Relaxed structures: AlN

A uniaxial stress strained AlN along [001]. Positive strain is tensile. The atoms and the rest of the lattice relaxed, so that the only stress is the imposed one.

AlN (F-43m), relaxed in RPBE (SIESTA):
{"group": "F-43m", "cell": {"a": 4.416}, "sites": [["Al", "4a", 0, 0, 0], ["N", "4d", 0.25, 0.25, 0.75]]}

AlN (F-43m), -2% uniaxial strain along [001], relaxed in PBE (VASP):
{"group": "I-4m2", "cell": {"a": 3.134, "c": 4.313}, "sites": [["Al", "2a", 0, 0, 0], ["N", "2c", 0, 0.5, 0.25]]}

AlN (F-43m), -2% uniaxial strain along [001], relaxed in r2SCAN (our DFT code):
{"group": "I-4m2", "cell": {"a": 3.112, "c": 4.282}, "sites": [["Al", "2a", 0, 0, 0], ["N", "2c", 0, 0.5, 0.25]]}

AlN (F-43m), -2% uniaxial strain along [001], relaxed in RPBE (SIESTA):
{"group": "I-4m2", "cell": {"a": 3.144, "c": 4.327}, "sites": [["Al", "2a", 0, 0, 0], ["N", "2c", 0, 0.5, 0.25]]}

AlN (F-43m), -1% uniaxial strain along [001], relaxed in PBE (VASP):
{"group": "I-4m2", "cell": {"a": 3.123, "c": 4.357}, "sites": [["Al", "2a", 0, 0, 0], ["N", "2d", 0, 0.5, 0.75]]}

AlN (F-43m), -1% uniaxial strain along [001], relaxed in r2SCAN (our DFT code):
{"group": "I-4m2", "cell": {"a": 3.101, "c": 4.326}, "sites": [["Al", "2a", 0, 0, 0], ["N", "2c", 0, 0.5, 0.25]]}

AlN (F-43m), -1% uniaxial strain along [001], relaxed in RPBE (SIESTA):
{"group": "I-4m2", "cell": {"a": 3.133, "c": 4.371}, "sites": [["Al", "2a", 0, 0, 0], ["N", "2c", 0, 0.5, 0.25]]}

AlN (F-43m), +1% uniaxial strain along [001], relaxed in PBE (VASP):
{"group": "I-4m2", "cell": {"a": 3.101, "c": 4.445}, "sites": [["Al", "2a", 0, 0, 0], ["N", "2c", 0, 0.5, 0.25]]}

AlN (F-43m), +1% uniaxial strain along [001], relaxed in r2SCAN (our DFT code):
{"group": "I-4m2", "cell": {"a": 3.079, "c": 4.414}, "sites": [["Al", "2a", 0, 0, 0], ["N", "2c", 0, 0.5, 0.25]]}

AlN (F-43m), +1% uniaxial strain along [001], relaxed in RPBE (SIESTA):
{"group": "I-4m2", "cell": {"a": 3.112, "c": 4.46}, "sites": [["Al", "2a", 0, 0, 0], ["N", "2c", 0, 0.5, 0.25]]}

AlN (F-43m), +2% uniaxial strain along [001], relaxed in PBE (VASP):
{"group": "I-4m2", "cell": {"a": 3.091, "c": 4.489}, "sites": [["Al", "2a", 0, 0, 0], ["N", "2c", 0, 0.5, 0.25]]}

AlN (F-43m), +2% uniaxial strain along [001], relaxed in r2SCAN (our DFT code):
{"group": "I-4m2", "cell": {"a": 3.069, "c": 4.457}, "sites": [["Al", "2a", 0, 0, 0], ["N", "2c", 0, 0.5, 0.25]]}

AlN (F-43m), +2% uniaxial strain along [001], relaxed in RPBE (SIESTA):
{"group": "I-4m2", "cell": {"a": 3.102, "c": 4.504}, "sites": [["Al", "2a", 0, 0, 0], ["N", "2c", 0, 0.5, 0.25]]}

AlN (F-43m), +2% uniaxial strain along [001], other dimensions held, relaxed in PBE (VASP):
{"group": "I-4m2", "cell": {"a": 3.112, "c": 4.489}, "sites": [["Al", "2a", 0, 0, 0], ["N", "2c", 0, 0.5, 0.25]]}

AlN (F-43m), +2% uniaxial strain along [001], other dimensions held, relaxed in r2SCAN (our DFT code):
{"group": "I-4m2", "cell": {"a": 3.09, "c": 4.457}, "sites": [["Al", "2a", 0, 0, 0], ["N", "2c", 0, 0.5, 0.25]]}

AlN (F-43m), +2% uniaxial strain along [001], other dimensions held, relaxed in RPBE (SIESTA):
{"group": "I-4m2", "cell": {"a": 3.122, "c": 4.504}, "sites": [["Al", "2a", 0, 0, 0], ["N", "2c", 0, 0.5, 0.25]]}
